Computed properties of V3Mn3Si2 (Pm)

V3Mn3Si2 was built from V3Mn3Sn2 (Pm; itself made from Mn3Sn by substitution) by replacing Sn by Si.

How was it computed?
We optimised the atoms and lattice with plane-wave PBEsol, keeping the symmetry. For comparison we relaxed it with the machine-learned potential MACE-MPA-0.

Computing times, on virtual CPUs of a shared Intel Xeon (Granite Rapids) server
Method | k-points | One run
PBEsol | 7×8×7 | 70 s on 2 CPUs
MACE-MPA-0 | n/a | under 1 s on 1 CPU
One run is the wall time to compute the 8-atom cell from scratch, at fixed geometry with those k-points, plus any analysis of its bands, orbitals and charges, which differs between methods.

The density of states is a broadened average over interpolated bands, and can be 20% or more from the value at the Fermi level itself. The properties listed below are for a state with no moment on Mn. The formation energy's elemental references include antiferromagnetic fcc Mn.

Where are the atoms?
The crystal is monoclinic (Pm). Its primitive cell in POSCAR format:
V3Mn3Si2
1.0
0 -1.8476 4.5152
4.0535 0 0
0 4.9346 0.1327
V Mn Si
3 3 2
Direct
0.8642 0 0.128
0.3634 0 0.1442
0.1237 0.5 0.8557
0.8627 0 0.6306
0.1445 0.5 0.3603
0.627 0.5 0.8677
0.6499 0.5 0.3686
0.3646 0 0.6451

What does the calculation predict?
Formation energy (eV/atom): PBEsol gives −0.478, MACE-MPA-0 gives −0.436
Volume per atom (Å³): PBEsol gives 11.41, MACE-MPA-0 gives 11.90
Bulk modulus (GPa): MACE-MPA-0 gives 193
Density of states at E_F (states/eV per atom): PBEsol gives 0.85

It has no band gap in PBEsol, and the states at the Fermi level are mainly Mn d and V d.

What is known of its stability?
At 0 K, MACE-MPA-0 finds no imaginary vibration in a supercell of 64 atoms.